NaAgSn (P63/mmc)

This crystal was built from NaCuSn (P63/mmc; itself made from LaCuSi by substitution) by replacing Cu by Ag.

How was it computed?
Structure relaxed by PBE in the program GPAW. Relaxed separately: the machine-learned potential SevenNet-0.

Computing times, on virtual CPUs of a shared server
Method | k-points | One run
PBE (GPAW) | 10×10×6 | 2.4 min on 2 CPUs
TPSS (VASP) | 10×10×6 | not given
SevenNet-0 | n/a | under 1 s on 1 CPU
One run is the wall time to compute the 6-atom cell from scratch, at fixed geometry with those k-points, plus any analysis of its bands, orbitals and charges, which differs between methods.

The density of states is a broadened average over interpolated bands, and can be 20% or more from the value at the Fermi level itself.

Where are the atoms?
The crystal is hexagonal (P63/mmc). Its primitive cell in fractional coordinates:
a, b, c = 4.974, 4.974, 6.426 Å; α, β, γ = 90°, 90°, 120°
Na 0 0 0.5
Na 0 0 0
Ag 0.3333 0.6667 0.75
Ag 0.6667 0.3333 0.25
Sn 0.6667 0.3333 0.75
Sn 0.3333 0.6667 0.25

What is known of its stability?
At 0 K, SevenNet-0 finds no imaginary vibration in a supercell of 48 atoms.

What does the calculation predict?
Method | Formation energy (eV/atom) | Volume per atom (Å³) | Bulk modulus (GPa) | Density of states at E_F (states/eV per atom)
PBE | −0.129 | 22.95 | n/a | 0.39
SevenNet-0 | −0.172 | 22.37 | 51 | n/a

It has no band gap in PBE.